Relaxed structures from a DFT study of interstitial Cr in ZnSe (F-43m)

They can include metastable forms and reference structures, such as a clean host or a free molecule. Learned potentials proposed many of the starting structures, and made any amorphous part.

A periodic cell (CrSe27Zn27, charge +4, atomic moments summing to 1.9 μB), relaxed in r2SCAN:
55
Lattice="-8.4998 0 8.4998 0 8.4998 8.4998 -8.4998 8.4998 0" pbc="T T T"
Zn -0.194 0.193 0.196
Zn -2.668 2.665 0.189
Zn -5.683 5.695 0.253
Zn -2.663 0.193 2.665
Zn -0.191 2.663 2.669
Zn -5.676 2.88 2.877
Zn -8.472 5.674 2.887
Zn -2.884 5.668 2.881
Zn -5.677 8.467 2.895
Se -4.265 4.251 4.269
Se -7.083 7.069 4.278
Se -9.917 9.913 4.319
Zn -5.681 0.257 5.677
Zn -8.478 2.88 5.677
Zn -2.879 2.88 5.68
Zn -11.112 5.689 5.682
Zn -5.675 5.665 5.681
Zn -0.255 5.691 5.675
Zn -8.466 8.467 5.685
Zn -2.889 8.469 5.678
Zn -5.679 11.123 5.679
Se -7.088 4.251 7.091
Se -9.904 7.118 7.135
Se -4.269 7.071 7.088
Se -12.73 9.941 7.129
Se -7.117 9.902 7.123
Se -9.946 12.729 7.12
Zn -5.678 2.881 8.482
Zn -8.473 5.671 8.474
Zn -2.883 5.673 8.477
Zn -11.327 8.534 8.534
Zn -5.678 8.469 8.468
Zn -8.521 11.337 8.521
Se -9.926 4.298 9.929
Se -7.133 7.123 9.905
Se -15.541 9.914 9.942
Se -9.932 9.941 9.928
Se -4.311 9.915 9.921
Se -12.739 12.729 9.915
Se -7.118 12.728 9.949
Se -9.926 15.532 9.933
Se -12.725 7.119 9.958
Zn -5.684 5.691 11.111
Zn -8.538 8.537 11.322
Zn -11.338 11.338 11.339
Se -9.956 7.121 12.722
Se -12.736 9.9 12.74
Se -7.128 9.943 12.726
Se -9.91 12.729 12.741
Se -15.527 12.822 12.835
Se -12.799 15.545 12.803
Cr -14.181 14.219 14.179
Se -9.935 9.915 15.544
Se -12.835 12.827 15.529
Se -15.561 15.546 15.561

A periodic cell (CrSe27Zn27, charge +4, atomic moments summing to 3.4 μB), relaxed in r2SCAN:
55
Lattice="-8.4998 0 8.4998 0 8.4998 8.4998 -8.4998 8.4998 0" pbc="T T T"
Zn -2.804 2.809 0.01
Zn -5.717 5.716 0.027
Zn -2.787 0.028 2.79
Zn -0.012 2.805 2.804
Zn -5.66 2.855 2.843
Zn -8.474 5.717 2.784
Zn -2.844 5.672 2.846
Zn -5.708 8.5 2.795
Se -4.25 4.236 4.253
Se -7.072 7.066 4.253
Se -9.921 9.912 4.262
Zn -8.501 8.501 5.613
Zn -5.711 0.025 5.712
Zn -8.492 2.807 5.699
Zn -2.841 2.855 5.661
Zn -5.656 5.672 5.659
Zn -0.026 5.715 5.717
Zn -11.183 5.828 5.822
Zn -5.842 11.185 5.84
Se -7.073 4.238 7.077
Se -4.247 7.067 7.075
Se -12.742 9.912 7.079
Se -9.92 12.733 7.082
Se -9.84 7.138 7.164
Se -7.155 9.82 7.162
Zn -8.5 0.007 8.501
Zn -5.7 2.805 8.492
Zn -8.501 5.607 8.502
Zn -2.783 5.717 8.477
Zn -11.393 8.502 8.5
Zn -5.605 8.502 8.503
Zn -8.499 11.381 8.5
Se -7.158 7.139 9.841
Se -9.839 9.819 9.843
Se -9.925 4.239 9.929
Se -12.75 7.066 9.93
Se -15.592 9.907 9.911
Se -4.256 9.913 9.926
Se -7.078 12.733 9.923
Se -9.906 15.585 9.91
Se -12.737 12.736 10.017
Zn -5.821 5.827 11.187
Zn -11.16 11.18 11.161
Zn -8.498 8.502 11.393
Se -7.077 9.912 12.746
Cr -12.747 12.732 12.75
Se -10.013 12.738 12.742
Se -9.927 7.067 12.754
Se -12.751 10.014 12.752
Se -15.489 12.734 12.762
Se -12.745 15.478 12.752
Zn -11.296 8.506 14.205
Se -12.758 12.737 15.49
Se -9.908 9.907 15.595
Se -15.592 15.584 15.595

A periodic cell (CrSe27Zn27, charge +2, atomic moments summing to 3.4 μB), relaxed in r2SCAN:
55
Lattice="-8.4998 0 8.4998 0 8.4998 8.4998 -8.4998 8.4998 0" pbc="T T T"
Zn -2.796 0.081 2.807
Zn -5.67 2.856 2.845
Zn -2.826 5.645 2.841
Zn -5.7 8.433 2.811
Se -4.25 4.247 4.252
Se -7.11 7.035 4.251
Se -9.885 9.958 4.252
Zn -8.502 8.499 5.609
Zn -5.705 0.081 5.695
Zn -2.831 2.856 5.658
Zn -5.675 5.645 5.661
Zn -2.798 8.431 5.695
Zn -11.273 5.882 5.78
Zn -5.739 11.122 5.797
Se -7.1 4.231 7.073
Se -4.255 7.039 7.089
Se -12.744 9.953 7.092
Se -9.903 12.753 7.075
Se -9.855 7.143 7.152
Se -7.14 9.833 7.152
Zn -8.498 0.003 8.502
Zn -11.3 2.825 8.494
Zn -5.699 2.826 8.51
Zn -8.501 5.605 8.501
Zn -11.401 8.498 8.498
Zn -5.598 8.498 8.504
Zn -8.501 11.378 8.502
Zn -11.298 14.186 8.5
Zn -5.702 14.185 8.504
Se -9.898 4.23 9.933
Se -12.743 7.04 9.916
Se -7.145 7.145 9.85
Se -9.859 9.835 9.856
Se -15.566 9.886 9.919
Se -4.255 9.953 9.912
Se -7.096 12.752 9.929
Se -9.932 15.607 9.915
Se -12.739 12.742 9.994
Zn -5.73 5.877 11.221
Zn -11.262 11.125 11.208
Zn -16.941 11.324 11.31
Zn -8.538 14.194 11.295
Zn -8.5 8.499 11.394
Se -10.07 12.742 12.733
Se -12.751 15.657 12.75
Se -9.888 7.034 12.755
Se -12.747 9.841 12.755
Se -7.116 9.959 12.752
Se -15.427 12.737 12.774
Cr -12.749 12.731 12.757
Zn -8.56 11.326 14.193
Zn -16.96 14.193 14.207
Se -12.758 12.741 15.512
Se -9.93 9.885 15.588
Se -15.565 15.606 15.589

A periodic cell (CrSe27Zn27, atomic moments summing to 1.9 μB), relaxed in r2SCAN:
55
Lattice="-8.4998 0 8.4998 0 8.4998 8.4998 -8.4998 8.4998 0" pbc="T T T"
Zn -2.776 0.181 2.778
Zn -5.682 2.867 2.821
Zn -2.818 5.638 2.821
Zn -5.697 8.361 2.804
Se -7.132 6.993 4.249
Se -4.249 4.241 4.253
Se -9.857 9.988 4.266
Zn -8.504 8.485 5.622
Zn -5.725 0.182 5.723
Zn -2.82 2.865 5.682
Zn -5.682 5.637 5.683
Zn -11.337 5.969 5.664
Zn -2.803 8.365 5.699
Zn -5.704 11.089 5.697
Zn -8.424 14.12 5.703
Se -7.099 4.213 7.102
Se -4.245 6.993 7.136
Se -9.881 7.114 7.12
Se -7.117 9.814 7.123
Se -12.737 9.988 7.144
Se -9.891 12.74 7.111
Zn -5.703 14.12 8.421
Zn -8.501 0.012 8.501
Zn -8.497 5.633 8.504
Zn -11.379 8.485 8.497
Zn -5.619 8.483 8.51
Zn -8.499 11.313 8.501
Zn -14.163 11.363 8.588
Zn -11.299 14.12 8.578
Se -9.9 4.214 9.902
Se -12.752 6.991 9.867
Se -7.106 7.102 9.895
Se -9.878 9.815 9.883
Se -15.562 9.876 9.938
Se -4.26 9.993 9.86
Se -7.108 12.742 9.893
Se -9.929 15.622 9.932
Se -12.69 12.707 10.045
Zn -5.66 5.927 11.345
Zn -11.3 11.089 11.302
Zn -16.915 11.36 11.336
Zn -8.579 14.119 11.302
Zn -8.492 8.482 11.38
Se -7.143 9.992 12.74
Se -10.046 12.705 12.69
Se -12.76 15.945 12.74
Se -9.866 6.994 12.757
Se -12.751 9.707 12.752
Se -15.463 12.705 12.809
Cr -12.732 12.986 12.777
Zn -8.591 11.367 14.163
Se -12.813 12.704 15.454
Se -9.936 9.879 15.566
Se -15.571 15.624 15.572
Zn -11.338 11.368 16.911

A periodic cell (CrSe27Zn27, atomic moments summing to 3.5 μB), relaxed in r2SCAN:
55
Lattice="-8.4998 0 8.4998 0 8.4998 8.4998 -8.4998 8.4998 0" pbc="T T T"
Zn -2.815 0.01 2.816
Zn -5.666 2.834 2.834
Zn -2.837 5.659 2.835
Zn -5.679 8.476 2.822
Zn -8.496 11.318 2.828
Se -7.087 7.059 4.247
Se -9.918 9.916 4.247
Se -4.25 4.24 4.252
Zn -8.485 8.511 5.621
Zn -5.684 0.009 5.686
Zn -2.835 2.833 5.666
Zn -5.666 5.659 5.665
Zn -2.824 8.477 5.679
Zn -5.746 11.224 5.737
Zn -8.498 14.159 5.683
Zn -11.196 5.804 5.8
Se -7.077 4.231 7.082
Se -4.244 7.057 7.088
Se -12.754 9.917 7.085
Se -7.117 9.873 7.124
Se -9.921 12.739 7.082
Se -9.839 7.153 7.163
Zn -8.497 5.609 8.505
Zn -11.381 8.511 8.517
Zn -5.617 8.507 8.489
Zn -0.001 8.498 8.5
Zn -14.171 11.32 8.51
Zn -2.831 11.322 8.489
Zn -8.501 11.369 8.501
Zn -11.318 14.159 8.507
Zn -5.683 14.162 8.494
Se -9.922 4.23 9.921
Se -12.756 7.058 9.914
Se -7.148 7.146 9.854
Se -15.583 9.901 9.919
Se -9.879 9.874 9.885
Se -4.243 9.918 9.919
Se -12.748 12.745 9.941
Se -7.08 12.74 9.921
Se -9.915 15.578 9.915
Zn -5.79 5.789 11.215
Zn -11.261 11.227 11.262
Zn -8.505 14.162 11.318
Zn -8.513 8.508 11.383
Se -9.915 7.058 12.757
Se -12.751 9.889 12.751
Se -7.081 9.917 12.757
Se -15.568 12.743 12.751
Se -9.935 12.748 12.752
Cr -12.741 12.892 12.768
Se -12.746 15.598 12.755
Zn -8.508 11.321 14.173
Se -9.918 9.902 15.583
Se -12.752 12.748 15.559
Se -15.586 15.577 15.585

A periodic cell (CrSe27Zn27, charge -2, atomic moments summing to 2.1 μB), relaxed in r2SCAN:
55
Lattice="-8.4998 0 8.4998 0 8.4998 8.4998 -8.4998 8.4998 0" pbc="T T T"
Zn -0.154 2.856 2.849
Zn -2.904 5.72 2.823
Zn -8.479 5.791 2.811
Se -4.291 4.263 4.246
Se -7.064 7.151 4.261
Se -9.981 9.889 4.279
Zn -5.825 11.425 5.646
Zn -2.891 2.837 5.668
Zn -8.49 2.853 5.697
Zn -5.689 5.696 5.679
Zn -0.202 5.752 5.698
Zn -8.523 8.515 5.69
Zn -11.341 5.785 5.77
Se -7.05 4.247 7.112
Se -4.258 7.103 7.075
Se -12.792 9.911 7.093
Se -7.051 9.877 7.088
Se -9.981 12.737 7.099
Se -9.883 7.083 7.154
Zn -8.441 11.371 8.399
Zn -8.569 0.078 8.498
Zn -2.863 5.688 8.498
Zn -11.395 8.472 8.459
Zn -14.149 11.371 8.545
Zn -2.926 11.379 8.485
Zn -5.757 14.221 8.504
Zn -8.448 5.661 8.557
Zn -5.692 8.43 8.557
Se -9.556 9.568 9.623
Se -12.571 12.633 9.84
Se -10.003 4.29 9.899
Se -12.834 7.148 9.925
Se -4.295 9.918 9.919
Se -15.668 9.997 9.923
Se -7.135 12.768 9.923
Se -9.958 15.63 9.912
Se -6.905 6.865 10.02
Zn -10.641 10.907 11.169
Zn -14.238 8.618 11.34
Zn -5.711 11.341 11.332
Zn -8.328 8.312 11.351
Zn -2.902 8.502 11.358
Zn -14.06 13.825 11.54
Cr -12.028 12.385 12.357
Se -10.017 7.18 12.722
Se -7.121 9.914 12.748
Se -12.897 9.994 12.808
Se -15.888 12.764 12.845
Se -12.771 15.61 12.8
Se -9.706 13.028 12.953
Zn -5.715 8.513 14.175
Zn -11.435 8.606 14.157
Se -9.981 9.978 15.572
Se -12.844 12.803 15.583
Se -15.686 15.624 15.584

A periodic cell (CrSe27Zn27, charge -2, atomic moments summing to 3.3 μB), relaxed in r2SCAN:
55
Lattice="-8.4998 0 8.4998 0 8.4998 8.4998 -8.4998 8.4998 0" pbc="T T T"
Zn -2.883 2.881 0.008
Zn -5.726 5.725 0.025
Zn -5.698 2.867 2.847
Zn -8.515 5.763 2.821
Zn -5.755 8.537 2.829
Zn -2.878 0.039 2.853
Zn -0.057 2.868 2.852
Se -4.274 4.278 4.256
Se -7.098 7.106 4.274
Se -9.949 9.93 4.274
Zn -5.717 0.048 5.67
Zn -8.499 2.881 5.708
Zn -2.873 2.852 5.675
Zn -11.366 5.742 5.716
Zn -5.684 5.693 5.689
Zn -0.072 5.718 5.675
Zn -8.532 8.517 5.672
Zn -2.885 8.532 5.693
Zn -5.773 11.36 5.715
Se -7.062 4.261 7.127
Se -9.916 7.069 7.097
Se -4.26 7.081 7.111
Se -12.778 9.927 7.095
Se -7.088 9.894 7.099
Se -9.959 12.772 7.088
Zn -11.402 8.456 8.433
Zn -8.446 11.419 8.417
Zn -8.491 5.672 8.525
Zn -2.867 5.673 8.538
Zn -5.665 8.492 8.531
Zn -0.062 8.553 8.493
Zn -14.164 11.349 8.547
Se -9.594 9.612 9.598
Se -9.954 4.286 9.921
Se -6.999 6.992 9.948
Se -12.794 7.133 9.932
Se -4.286 9.949 9.926
Se -15.644 9.952 9.921
Se -12.701 12.697 9.918
Se -7.124 12.783 9.937
Se -9.96 15.627 9.92
Zn -10.788 10.841 11.145
Zn -11.369 5.713 11.335
Zn -8.392 8.399 11.363
Zn -14.109 14.085 11.372
Cr -12.18 12.223 12.444
Se -9.961 7.137 12.745
Se -7.131 9.949 12.747
Se -15.669 12.777 12.781
Se -12.785 15.624 12.777
Se -12.936 9.838 12.87
Se -9.787 12.934 12.879
Se -9.966 9.969 15.577
Se -12.819 12.792 15.618
Se -15.64 15.623 15.593

A periodic cell (CrSe27Zn27, charge -1, atomic moments summing to 1.2 μB), relaxed in r2SCAN:
55
Lattice="-8.4998 0 8.4998 0 8.4998 8.4998 -8.4998 8.4998 0" pbc="T T T"
Zn -2.783 0.168 2.783
Zn -5.681 2.866 2.823
Zn -2.818 5.636 2.821
Zn -5.696 8.358 2.805
Se -4.25 4.241 4.252
Se -7.134 6.993 4.251
Se -9.861 9.987 4.262
Zn -8.504 8.488 5.622
Zn -5.719 0.167 5.715
Zn -2.822 2.865 5.68
Zn -5.681 5.636 5.684
Zn -11.329 5.946 5.669
Zn -2.804 8.363 5.697
Zn -5.696 11.107 5.691
Zn -8.427 14.124 5.701
Se -7.097 4.218 7.101
Se -4.247 6.996 7.136
Se -9.882 7.114 7.119
Se -7.11 9.822 7.118
Se -12.74 9.987 7.138
Se -9.891 12.742 7.111
Zn -5.701 14.12 8.421
Zn -8.502 0.011 8.5
Zn -8.495 5.634 8.506
Zn -11.381 8.487 8.496
Zn -5.617 8.483 8.515
Zn -8.5 11.308 8.501
Zn -14.166 11.366 8.585
Zn -11.301 14.123 8.575
Se -9.9 4.219 9.905
Se -12.751 6.991 9.866
Se -7.102 7.101 9.9
Se -9.887 9.824 9.89
Se -15.561 9.873 9.939
Se -4.257 9.994 9.864
Se -7.109 12.745 9.892
Se -9.929 15.622 9.932
Se -12.692 12.712 10.027
Zn -5.664 5.897 11.343
Zn -11.311 11.108 11.309
Zn -16.916 11.364 11.333
Zn -8.579 14.121 11.303
Zn -8.489 8.484 11.382
Se -7.141 9.992 12.744
Se -10.032 12.708 12.689
Se -12.761 15.925 12.738
Se -9.865 6.995 12.754
Se -12.752 9.705 12.751
Se -15.478 12.71 12.81
Cr -12.73 12.994 12.781
Zn -8.59 11.372 14.167
Se -12.812 12.706 15.469
Se -9.937 9.876 15.564
Se -15.57 15.624 15.571
Zn -11.332 11.372 16.913

A periodic cell (CrSe27Zn27, charge -1, atomic moments summing to 3.9 μB), relaxed in r2SCAN:
55
Lattice="-8.4998 0 8.4998 0 8.4998 8.4998 -8.4998 8.4998 0" pbc="T T T"
Zn -0.043 2.813 2.793
Zn -2.858 5.654 2.803
Zn -5.707 8.463 2.792
Se -4.27 4.234 4.233
Se -7.123 7.049 4.216
Se -9.939 9.893 4.224
Zn -2.855 2.814 5.645
Zn -0.039 5.632 5.633
Zn -5.699 5.655 5.644
Zn -2.874 8.476 5.627
Zn -8.434 8.575 5.595
Zn -5.725 11.282 5.663
Zn -10.899 6.001 6.108
Se -7.125 4.233 7.056
Se -4.281 7.057 7.06
Se -12.776 9.892 7.06
Se -7.071 9.902 7.097
Se -9.937 12.711 7.064
Se -9.605 7.402 7.393
Zn -5.708 2.811 8.456
Zn -2.867 5.633 8.461
Zn -5.665 8.475 8.506
Zn -0.042 8.49 8.459
Zn -8.52 11.321 8.485
Zn -2.868 11.298 8.478
Zn -5.746 14.158 8.474
Zn -8.421 5.628 8.579
Zn -11.405 8.573 8.565
Se -9.945 4.235 9.875
Se -12.784 7.047 9.876
Se -15.619 9.886 9.881
Se -9.908 9.903 9.934
Se -4.266 9.897 9.913
Se -12.773 12.702 9.866
Se -7.104 12.721 9.901
Se -9.954 15.561 9.867
Se -7.032 7.058 9.971
Zn -8.497 8.475 11.336
Zn -2.85 8.483 11.298
Zn -11.34 11.287 11.282
Zn -5.683 11.321 11.319
Zn -14.149 14.132 11.348
Zn -8.529 14.159 11.26
Se -9.841 12.659 12.631
Se -9.942 7.056 12.72
Se -12.794 9.87 12.709
Se -7.09 9.898 12.736
Se -15.632 12.702 12.726
Se -12.78 15.642 12.717
Cr -12.273 13.176 13.243
Zn -5.702 8.482 14.148
Zn -8.526 11.299 14.133
Se -9.959 9.895 15.542
Se -15.634 15.561 15.546
Se -12.878 12.65 15.667

A periodic cell (CrSe27Zn27, charge +1, atomic moments summing to 4.1 μB), relaxed in r2SCAN:
55
Lattice="-8.4998 0 8.4998 0 8.4998 8.4998 -8.4998 8.4998 0" pbc="T T T"
Zn -2.818 2.814 0.004
Zn -2.815 0.008 2.817
Zn -5.664 2.839 2.839
Zn -2.835 5.659 2.838
Zn -5.679 8.482 2.824
Zn -8.5 11.313 2.819
Se -9.921 9.917 4.249
Se -4.25 4.244 4.252
Se -7.08 7.064 4.252
Zn -8.491 8.507 5.618
Zn -5.685 0.008 5.687
Zn -8.498 2.814 5.685
Zn -2.837 2.84 5.664
Zn -5.665 5.658 5.666
Zn -2.821 8.482 5.681
Zn -8.498 14.173 5.681
Zn -11.215 5.796 5.784
Zn -5.756 11.229 5.758
Se -7.079 4.236 7.082
Se -9.852 7.143 7.15
Se -4.248 7.064 7.083
Se -12.753 9.916 7.081
Se -7.123 9.872 7.127
Se -9.922 12.745 7.079
Zn -8.501 5.61 8.502
Zn -11.385 8.506 8.511
Zn -5.614 8.508 8.492
Zn -14.182 11.314 8.501
Zn -8.5 11.377 8.502
Zn -11.321 14.173 8.503
Zn -5.678 14.172 8.502
Zn -8.499 16.993 8.502
Se -9.92 4.235 9.924
Se -12.75 7.064 9.923
Se -7.149 7.146 9.852
Se -15.582 9.899 9.919
Se -9.877 9.873 9.879
Se -4.246 9.917 9.924
Se -12.761 12.747 9.93
Se -7.077 12.745 9.926
Se -9.914 15.576 9.918
Zn -5.788 5.796 11.214
Zn -11.245 11.232 11.248
Zn -8.501 14.173 11.323
Zn -8.51 8.508 11.386
Se -15.572 12.745 12.741
Se -9.918 7.065 12.754
Se -12.749 9.906 12.753
Se -7.077 9.916 12.755
Se -9.928 12.745 12.764
Cr -12.753 12.817 12.754
Se -12.75 15.581 12.751
Se -9.913 9.897 15.589
Se -12.738 12.745 15.571
Se -15.582 15.576 15.587

A periodic cell (CrSe27Zn27, charge +3, atomic moments summing to 2.6 μB), relaxed in r2SCAN:
55
Lattice="-8.4998 0 8.4998 0 8.4998 8.4998 -8.4998 8.4998 0" pbc="T T T"
Zn -2.748 2.77 0.112
Zn -0.175 0.177 0.169
Zn -5.691 5.694 0.221
Zn -2.688 0.179 2.685
Zn -0.132 2.752 2.731
Zn -5.671 2.864 2.878
Zn -8.476 5.673 2.882
Zn -2.874 5.668 2.878
Zn -5.68 8.483 2.881
Se -4.267 4.253 4.273
Se -7.085 7.078 4.275
Se -9.917 9.919 4.304
Zn -5.681 0.193 5.679
Zn -8.484 2.866 5.684
Zn -2.877 2.866 5.678
Zn -11.139 5.697 5.666
Zn -5.678 5.671 5.683
Zn -0.225 5.691 5.686
Zn -8.478 8.483 5.682
Zn -2.878 8.487 5.683
Zn -5.679 11.191 5.676
Se -7.089 4.252 7.093
Se -9.905 7.114 7.129
Se -4.268 7.08 7.091
Se -12.74 9.929 7.119
Se -7.107 9.91 7.113
Se -9.951 12.724 7.12
Zn -5.683 2.866 8.484
Zn -8.485 5.669 8.486
Zn -2.879 5.675 8.48
Zn -11.332 8.526 8.531
Zn -5.674 8.487 8.482
Zn -8.518 11.335 8.522
Se -9.93 4.296 9.93
Se -7.128 7.119 9.904
Se -15.56 9.921 9.943
Se -9.929 9.93 9.929
Se -4.295 9.925 9.919
Se -12.739 12.724 9.907
Se -9.926 15.54 9.933
Se -12.732 7.112 9.958
Se -7.113 12.723 9.957
Zn -5.667 5.699 11.128
Zn -8.531 8.53 11.331
Zn -11.337 11.334 11.339
Se -9.955 7.116 12.733
Se -12.746 9.908 12.749
Se -7.117 9.931 12.742
Se -9.904 12.725 12.744
Se -15.599 12.779 12.755
Se -12.78 15.546 12.781
Cr -14.174 14.15 14.178
Se -9.94 9.925 15.562
Se -12.744 12.769 15.614
Se -15.577 15.539 15.578

A periodic cell (CrSe27Zn27, charge +3, atomic moments summing to 2.7 μB), relaxed in r2SCAN:
55
Lattice="-8.4998 0 8.4998 0 8.4998 8.4998 -8.4998 8.4998 0" pbc="T T T"
Se -4.342 4.305 4.144
Se -7.016 6.988 4.16
Se -9.919 9.895 4.329
Zn -3.002 2.995 5.485
Zn -8.324 8.36 5.479
Zn -5.671 5.659 5.709
Se -7.1 4.232 7.061
Se -4.248 7.073 7.061
Se -9.925 7.177 7.059
Se -12.661 9.896 7.073
Cr -9.939 9.898 7.057
Se -7.175 9.901 7.06
Se -9.922 12.629 7.064
Zn -5.709 2.881 8.533
Zn -8.47 5.663 8.514
Zn -2.888 5.68 8.528
Zn -5.66 8.456 8.515
Zn -11.51 8.334 8.65
Zn -8.353 11.48 8.635
Se -9.934 9.894 9.803
Se -9.923 4.232 9.884
Se -7.081 7.065 9.906
Se -15.598 9.891 9.893
Se -4.246 9.902 9.886
Se -12.766 12.743 9.909
Se -9.916 15.571 9.89
Se -12.831 6.979 9.973
Se -7.012 12.799 9.976
Zn -8.459 2.881 11.283
Zn -11.275 5.656 11.316
Zn -5.676 5.663 11.317
Zn -14.169 8.541 11.313
Zn -8.472 8.456 11.327
Zn -2.879 8.454 11.297
Zn -5.677 11.244 11.311
Zn -11.388 11.375 11.344
Zn -8.568 14.155 11.313
Se -9.928 7.073 12.74
Se -12.747 9.892 12.74
Se -7.1 9.9 12.743
Se -15.58 12.739 12.725
Se -9.922 12.729 12.743
Se -12.764 15.567 12.723
Zn -8.458 5.683 14.098
Zn -5.689 8.454 14.111
Zn -14.138 11.376 14.102
Zn -11.381 14.155 14.106
Zn -11.325 8.502 14.163
Zn -8.521 11.314 14.16
Se -9.922 9.9 15.564
Se -12.741 12.729 15.567
Se -15.597 15.571 15.572
Zn -14.175 14.15 16.918
Zn -8.522 8.502 16.964
Zn -11.327 11.314 16.966

A periodic cell (CrSe27Zn27, charge +2, atomic moments summing to 3.4 μB), relaxed in r2SCAN:
55
Lattice="-8.4998 0 8.4998 0 8.4998 8.4998 -8.4998 8.4998 0" pbc="T T T"
Zn -5.77 2.986 2.929
Zn -8.428 5.619 2.887
Zn -11.324 8.533 2.944
Se -4.211 4.257 4.249
Se -7.074 7.106 4.235
Se -9.882 9.938 4.252
Zn -8.383 2.982 5.54
Zn -5.727 5.616 5.582
Zn -11.321 5.71 5.66
Zn -14.135 8.512 5.67
Zn -8.505 8.502 5.668
Zn -11.327 11.318 5.673
Se -7.086 9.939 7.046
Se -7.06 4.255 7.098
Se -4.248 7.046 7.055
Se -9.91 7.09 7.073
Se -12.736 9.912 7.075
Se -9.887 12.732 7.05
Zn -11.312 3.042 8.464
Zn -14.145 5.702 8.489
Zn -8.496 5.707 8.479
Zn -16.858 8.526 8.47
Zn -11.325 8.507 8.486
Zn -5.783 8.535 8.49
Cr -2.829 8.57 8.483
Zn -14.136 11.32 8.488
Zn -8.511 11.321 8.487
Zn -11.322 14.027 8.489
Se -9.874 4.277 9.922
Se -12.735 7.084 9.897
Se -7.077 7.082 9.915
Se -15.558 9.931 9.919
Se -9.91 9.912 9.897
Se -4.252 9.966 9.92
Se -12.759 12.733 9.925
Se -7.086 12.762 9.873
Se -9.892 15.551 9.912
Zn -11.329 5.692 11.298
Zn -5.662 5.676 11.323
Zn -14.144 8.498 11.298
Zn -8.508 8.512 11.297
Zn -11.324 11.319 11.297
Zn -16.974 11.351 11.328
Se -9.89 7.067 12.717
Se -12.762 9.93 12.716
Se -7.071 9.901 12.736
Se -15.573 12.761 12.731
Se -9.941 12.759 12.725
Se -12.751 15.583 12.738
Zn -11.323 8.511 14.007
Zn -8.485 5.67 14.145
Zn -14.171 11.351 14.129
Se -9.894 9.949 15.547
Se -12.768 12.781 15.533
Se -15.561 15.572 15.551

A periodic cell (CrSe27Zn27, charge +1, atomic moments summing to 4 μB), relaxed in r2SCAN:
55
Lattice="-8.4998 0 8.4998 0 8.4998 8.4998 -8.4998 8.4998 0" pbc="T T T"
Zn -2.812 0.067 2.788
Zn -8.424 5.66 2.786
Se -4.231 4.235 4.206
Se -7.062 7.074 4.215
Se -9.89 9.91 4.218
Zn -2.815 2.839 5.616
Zn -5.636 5.66 5.609
Zn -8.478 8.496 5.627
Zn -5.72 0.062 5.688
Zn -8.416 2.75 5.695
Zn -11.325 5.663 5.688
Se -7.07 4.257 7.038
Se -9.893 7.079 7.045
Se -4.24 7.077 7.035
Se -12.711 9.897 7.041
Se -7.067 9.905 7.04
Se -9.894 12.731 7.04
Zn -8.398 0.072 8.375
Zn -5.737 2.739 8.371
Zn -2.816 5.662 8.4
Zn -5.656 8.496 8.449
Zn -8.501 5.659 8.468
Zn -11.315 8.478 8.473
Zn -8.481 11.322 8.454
Se -12.792 12.685 9.816
Se -9.853 15.627 9.829
Se -9.903 4.235 9.875
Se -12.729 7.062 9.878
Se -7.077 7.078 9.862
Se -15.564 9.898 9.902
Se -9.895 9.9 9.868
Se -4.244 9.909 9.863
Se -7.064 12.729 9.868
Zn -8.497 2.84 11.293
Zn -11.317 5.653 11.29
Zn -5.716 5.66 11.287
Zn -14.134 8.473 11.294
Zn -8.499 8.482 11.287
Zn -11.323 11.266 11.288
Zn -5.641 11.338 11.288
Cr -11.312 14.137 11.273
Se -9.901 7.064 12.702
Se -12.739 9.896 12.714
Se -7.07 9.901 12.684
Se -15.571 12.731 12.714
Se -12.774 15.613 12.745
Se -9.85 12.687 12.759
Zn -8.499 5.655 14.113
Zn -11.316 8.476 14.109
Zn -14.155 11.321 14.122
Se -9.923 9.899 15.54
Se -12.743 12.727 15.543
Se -15.561 15.544 15.538
Zn -11.324 11.337 16.967
Zn -14.138 14.154 16.97

A periodic cell (CrSe27Zn27, charge +2, atomic moments summing to 3.4 μB), relaxed in r2SCAN:
55
Lattice="-8.4998 0 8.4998 0 8.4998 8.4998 -8.4998 8.4998 0" pbc="T T T"
Zn -2.819 0.18 2.787
Zn -5.64 2.848 2.793
Zn -8.355 5.665 2.792
Se -4.231 4.233 4.203
Se -7.054 7.079 4.229
Se -9.876 9.923 4.234
Zn -2.826 2.846 5.611
Zn -5.637 5.646 5.606
Zn -8.47 8.501 5.636
Zn -5.758 0.112 5.726
Zn -8.411 2.746 5.7
Zn -11.315 5.664 5.757
Se -7.067 4.247 7.039
Se -4.261 7.082 7.026
Se -12.704 9.894 7.046
Se -7.068 9.911 7.04
Se -9.888 12.721 7.029
Se -9.876 7.081 7.053
Zn -8.371 0.118 8.346
Zn -2.819 5.67 8.32
Zn -5.726 2.747 8.377
Zn -5.669 8.501 8.442
Zn -11.313 2.848 8.468
Zn -8.501 5.646 8.469
Zn -14.127 5.656 8.48
Zn -11.319 8.462 8.475
Zn -8.483 11.319 8.451
Se -7.081 7.077 9.849
Se -4.262 9.925 9.845
Se -9.902 4.233 9.877
Se -12.727 7.058 9.88
Se -15.557 9.897 9.905
Se -9.882 9.874 9.854
Se -12.748 12.683 9.854
Se -7.059 12.721 9.859
Se -9.888 15.596 9.861
Zn -8.498 2.845 11.285
Zn -11.318 5.652 11.288
Zn -5.779 5.667 11.286
Zn -14.131 8.461 11.289
Zn -8.502 8.464 11.287
Zn -11.32 11.168 11.29
Cr -11.316 14.184 11.285
Se -9.905 7.058 12.699
Se -12.754 9.874 12.727
Se -7.074 9.898 12.676
Se -15.576 12.723 12.717
Se -9.883 12.682 12.727
Se -12.741 15.593 12.722
Zn -8.505 5.658 14.1
Zn -11.317 8.462 14.102
Zn -14.159 11.319 14.125
Se -9.932 9.895 15.534
Se -12.748 12.719 15.549
Se -15.564 15.537 15.541
